Relaxed structures: Sr2GaTaN4

In Sr2GaTaN4, every Sr atom was replaced by Ca, Ba or Pb. Each began in the structure of Sr2GaTaN4, and the atoms and the lattice relaxed within its symmetry.

Ca2GaTaN4 (P4mm), held on the lattice of Sr2GaTaN4, relaxed in PBEsol (VASP):
{"group": "P4mm", "cell": {"a": 3.894, "c": 7.872}, "sites": [["Ca", "1a", 0, 0, 0.1452], ["Ca", "1b", 0.5, 0.5, 0.8661], ["Ga", "1b", 0.5, 0.5, 0.394], ["N", "1a", 0, 0, 0.8356], ["N", "1b", 0.5, 0.5, 0.1533], ["N", "2c", 0, 0.5, 0.5063], ["Ta", "1a", 0, 0, 0.5933]]}
